Relaxed structures: TiNbCSn

One point defect at a time was put into TiNbCSn: C vacancy; Sn vacancy (next to 6 Nb and 6 Sn); Sn vacancy (next to 6 Sn and 6 Ti). The perfect cell has 32 atoms. Its lattice was held, and the atoms relaxed.

TiNbCSn (P-6m2), relaxed in PBEsol (VASP):
{"group": "P-6m2", "cell": {"a": 3.152, "c": 13.885}, "sites": [["C", "2h", "1/3", "2/3", 0.2568], ["Nb", "2g", 0, 0, 0.1682], ["Sn", "1b", 0, 0, 0.5], ["Sn", "1e", "2/3", "1/3", 0], ["Ti", "2i", "2/3", "1/3", 0.3347]]}

A neutral C vacancy in TiNbCSn (P-6m2), 32-atom cell, relaxed in r2SCAN (VASP):
{"group": "P3m1", "cell": {"a": 6.355, "c": 13.985}, "sites": [["C", "1b", "1/3", "2/3", 0.7433], ["C", "3d", 0.3313, 0.1656, 0.2558], ["C", "3d", 0.3329, 0.1665, 0.7435], ["Nb", "1c", "2/3", "1/3", 0.1706], ["Nb", "1c", "2/3", "1/3", 0.8315], ["Nb", "3d", 0.1667, 0.3334, 0.8329], ["Nb", "3d", 0.1678, 0.3357, 0.1689], ["Sn", "1a", 0, 0, 0.0045], ["Sn", "1c", "2/3", "1/3", 0.4986], ["Sn", "3d", 0.1672, 0.3345, 0.4993], ["Sn", "3d", 0.5006, 0.0012, 0.0004], ["Ti", "1a", 0, 0, 0.3343], ["Ti", "1a", 0, 0, 0.6659], ["Ti", "3d", 0.5001, 0.0002, 0.6648], ["Ti", "3d", 0.5023, 0.0046, 0.3327]]}

A neutral C vacancy in TiNbCSn (P-6m2), 32-atom cell, relaxed in PBEsol (VASP):
{"group": "P3m1", "cell": {"a": 6.303, "c": 13.885}, "sites": [["C", "1b", "1/3", "2/3", 0.7435], ["C", "3d", 0.3317, 0.1658, 0.2558], ["C", "3d", 0.3331, 0.1665, 0.7436], ["Nb", "1c", "2/3", "1/3", 0.1704], ["Nb", "1c", "2/3", "1/3", 0.8314], ["Nb", "3d", 0.1666, 0.3331, 0.1683], ["Nb", "3d", 0.1667, 0.3333, 0.8325], ["Sn", "1a", 0, 0, 0.0038], ["Sn", "1c", "2/3", "1/3", 0.4992], ["Sn", "3d", 0.1672, 0.3344, 0.4993], ["Sn", "3d", 0.5004, 0.0008, 0.0004], ["Ti", "1a", 0, 0, 0.3345], ["Ti", "1a", 0, 0, 0.6657], ["Ti", "3d", 0.5001, 0.0002, 0.6649], ["Ti", "3d", 0.503, 0.006, 0.3336]]}

A neutral Sn vacancy (next to 6 Nb and 6 Sn) in TiNbCSn (P-6m2), 32-atom cell, relaxed in r2SCAN (VASP):
{"group": "P-6m2", "cell": {"a": 6.355, "c": 13.985}, "sites": [["C", "2h", "1/3", "2/3", 0.2521], ["C", "6n", 0.3344, 0.1672, 0.2564], ["Nb", "2i", "2/3", "1/3", 0.1672], ["Nb", "6n", 0.164, 0.3281, 0.1678], ["Sn", "1f", "2/3", "1/3", 0.5], ["Sn", "3j", 0.0013, 0.5006, 0], ["Sn", "3k", 0.1661, 0.3323, 0.5], ["Ti", "2g", 0, 0, 0.3351], ["Ti", "6n", 0.0006, 0.5003, 0.3347]]}

A neutral Sn vacancy (next to 6 Nb and 6 Sn) in TiNbCSn (P-6m2), 32-atom cell, relaxed in PBEsol (VASP):
{"group": "P-6m2", "cell": {"a": 6.303, "c": 13.885}, "sites": [["C", "2h", "1/3", "2/3", 0.2523], ["C", "6n", 0.3342, 0.1671, 0.2561], ["Nb", "2i", "2/3", "1/3", 0.1674], ["Nb", "6n", 0.1645, 0.3291, 0.1678], ["Sn", "1f", "2/3", "1/3", 0.5], ["Sn", "3j", 0.001, 0.5005, 0], ["Sn", "3k", 0.1661, 0.3322, 0.5], ["Ti", "2g", 0, 0, 0.3349], ["Ti", "6n", 0.0005, 0.5002, 0.3347]]}

A neutral Sn vacancy (next to 6 Sn and 6 Ti) in TiNbCSn (P-6m2), 32-atom cell, relaxed in r2SCAN (VASP):
{"group": "P-6m2", "cell": {"a": 6.355, "c": 13.985}, "sites": [["C", "2h", "1/3", "2/3", 0.2603], ["C", "6n", 0.3327, 0.1664, 0.2579], ["Nb", "2i", "2/3", "1/3", 0.1687], ["Nb", "6n", 0.166, 0.332, 0.1685], ["Sn", "1a", 0, 0, 0], ["Sn", "3j", 0.5007, 0.0014, 0], ["Sn", "3k", 0.1678, 0.3355, 0.5], ["Ti", "2g", 0, 0, 0.3355], ["Ti", "6n", 0.5008, 0.0016, 0.3343]]}

A neutral Sn vacancy (next to 6 Sn and 6 Ti) in TiNbCSn (P-6m2), 32-atom cell, relaxed in PBEsol (VASP):
{"group": "P-6m2", "cell": {"a": 6.303, "c": 13.885}, "sites": [["C", "2i", "2/3", "1/3", 0.2596], ["C", "6n", 0.1668, 0.3336, 0.2578], ["Nb", "2g", 0, 0, 0.1692], ["Nb", "6n", 0.0011, 0.5006, 0.1687], ["Sn", "1c", "1/3", "2/3", 0], ["Sn", "3j", 0.332, 0.166, 0], ["Sn", "3k", 0.5008, 0.0016, 0.5], ["Ti", "2h", "1/3", "2/3", 0.3353], ["Ti", "6n", 0.3325, 0.1663, 0.3345]]}
